Relaxed structures: GaAl3N3P

A uniaxial stress strained GaAl3N3P along [010]. Positive strain is tensile. Indices refer to the conventional cell of the ordered crystal (Amm2). The atoms and the rest of the lattice relaxed, so that the only stress is the imposed one.

GaAl3N3P (Amm2), relaxed in mBEEF (VASP):
{"group": "Amm2", "cell": {"a": 3.28, "b": 6.682, "c": 9.202}, "sites": [["Al", "2a", 0, 0, 0.9972], ["Al", "4e", 0.5, 0.2264, 0.7371], ["Ga", "2a", 0, 0, 0.5275], ["N", "2b", 0.5, 0, 0.8702], ["N", "4d", 0, 0.2421, 0.1288], ["P", "2b", 0.5, 0, 0.3732]]}

GaAl3N3P (Amm2), -0.5% uniaxial strain along [010], relaxed in r2SCAN (VASP):
{"group": "Amm2", "cell": {"a": 3.293, "b": 6.665, "c": 9.263}, "sites": [["Al", "2a", 0, 0, 0.9982], ["Al", "4e", 0.5, 0.2255, 0.7371], ["Ga", "2a", 0, 0, 0.5254], ["N", "2b", 0.5, 0, 0.8711], ["N", "4d", 0, 0.2425, 0.1294], ["P", "2b", 0.5, 0, 0.3724]]}

GaAl3N3P (Amm2), -0.5% uniaxial strain along [010], relaxed in PBEsol (Quantum ESPRESSO):
{"group": "Amm2", "cell": {"a": 3.297, "b": 6.675, "c": 9.25}, "sites": [["Al", "2a", 0, 0, 0.9983], ["Al", "4e", 0.5, 0.2248, 0.7368], ["Ga", "2a", 0, 0, 0.5261], ["N", "2b", 0.5, 0, 0.8714], ["N", "4d", 0, 0.2422, 0.1292], ["P", "2b", 0.5, 0, 0.3722]]}

GaAl3N3P (Amm2), -0.5% uniaxial strain along [010], relaxed in mBEEF (VASP):
{"group": "Amm2", "cell": {"a": 3.28, "b": 6.65, "c": 9.222}, "sites": [["Al", "2a", 0, 0, 0.9968], ["Al", "4e", 0.5, 0.2267, 0.737], ["Ga", "2a", 0, 0, 0.5275], ["N", "2b", 0.5, 0, 0.8701], ["N", "4d", 0, 0.2416, 0.1289], ["P", "2b", 0.5, 0, 0.3738]]}

GaAl3N3P (Amm2), -1% uniaxial strain along [010], relaxed in r2SCAN (VASP):
{"group": "Amm2", "cell": {"a": 3.293, "b": 6.631, "c": 9.289}, "sites": [["Al", "2a", 0, 0, 0.9978], ["Al", "4e", 0.5, 0.2258, 0.737], ["Ga", "2a", 0, 0, 0.5254], ["N", "2b", 0.5, 0, 0.8709], ["N", "4d", 0, 0.242, 0.1294], ["P", "2b", 0.5, 0, 0.3731]]}

GaAl3N3P (Amm2), -1% uniaxial strain along [010], relaxed in PBEsol (Quantum ESPRESSO):
{"group": "Amm2", "cell": {"a": 3.295, "b": 6.641, "c": 9.282}, "sites": [["Al", "2a", 0, 0, 0.9978], ["Al", "4e", 0.5, 0.2252, 0.7367], ["Ga", "2a", 0, 0, 0.5263], ["N", "2b", 0.5, 0, 0.8712], ["N", "4d", 0, 0.2417, 0.1292], ["P", "2b", 0.5, 0, 0.3729]]}

GaAl3N3P (Amm2), -1% uniaxial strain along [010], relaxed in mBEEF (VASP):
{"group": "Amm2", "cell": {"a": 3.279, "b": 6.617, "c": 9.249}, "sites": [["Al", "2a", 0, 0, 0.9962], ["Al", "4e", 0.5, 0.2272, 0.7369], ["Ga", "2a", 0, 0, 0.5279], ["N", "2b", 0.5, 0, 0.8697], ["N", "4d", 0, 0.2408, 0.1289], ["P", "2b", 0.5, 0, 0.3746]]}

GaAl3N3P (Amm2), -1.5% uniaxial strain along [010], relaxed in r2SCAN (VASP):
{"group": "Amm2", "cell": {"a": 3.293, "b": 6.598, "c": 9.315}, "sites": [["Al", "2a", 0, 0, 0.9974], ["Al", "4e", 0.5, 0.2262, 0.7369], ["Ga", "2a", 0, 0, 0.5254], ["N", "2b", 0.5, 0, 0.8708], ["N", "4d", 0, 0.2416, 0.1295], ["P", "2b", 0.5, 0, 0.3737]]}

GaAl3N3P (Amm2), -1.5% uniaxial strain along [010], relaxed in PBEsol (Quantum ESPRESSO):
{"group": "Amm2", "cell": {"a": 3.293, "b": 6.607, "c": 9.312}, "sites": [["Al", "2a", 0, 0, 0.9973], ["Al", "4e", 0.5, 0.2256, 0.7365], ["Ga", "2a", 0, 0, 0.5264], ["N", "2b", 0.5, 0, 0.871], ["N", "4d", 0, 0.2412, 0.1293], ["P", "2b", 0.5, 0, 0.3736]]}

GaAl3N3P (Amm2), -1.5% uniaxial strain along [010], other dimensions held, relaxed in r2SCAN (VASP):
{"group": "Amm2", "cell": {"a": 3.295, "b": 6.598, "c": 9.234}, "sites": [["Al", "2a", 0, 0, 0.9976], ["Al", "4e", 0.5, 0.226, 0.7367], ["Ga", "2a", 0, 0, 0.5255], ["N", "2b", 0.5, 0, 0.8708], ["N", "4d", 0, 0.2413, 0.1296], ["P", "2b", 0.5, 0, 0.3736]]}

GaAl3N3P (Amm2), -1.5% uniaxial strain along [010], other dimensions held, relaxed in PBEsol (Quantum ESPRESSO):
{"group": "Amm2", "cell": {"a": 3.298, "b": 6.607, "c": 9.221}, "sites": [["Al", "2a", 0, 0, 0.9976], ["Al", "4e", 0.5, 0.2252, 0.7362], ["Ga", "2a", 0, 0, 0.5265], ["N", "2b", 0.5, 0, 0.8713], ["N", "4d", 0, 0.241, 0.1294], ["P", "2b", 0.5, 0, 0.3733]]}

GaAl3N3P (Amm2), -1.5% uniaxial strain along [010], other dimensions held, relaxed in mBEEF (VASP):
{"group": "Amm2", "cell": {"a": 3.283, "b": 6.583, "c": 9.225}, "sites": [["Al", "2a", 0, 0, 0.9978], ["Al", "4e", 0.5, 0.2255, 0.7369], ["Ga", "2a", 0, 0, 0.5252], ["N", "2b", 0.5, 0, 0.8716], ["N", "4d", 0, 0.2427, 0.1292], ["P", "2b", 0.5, 0, 0.3731]]}
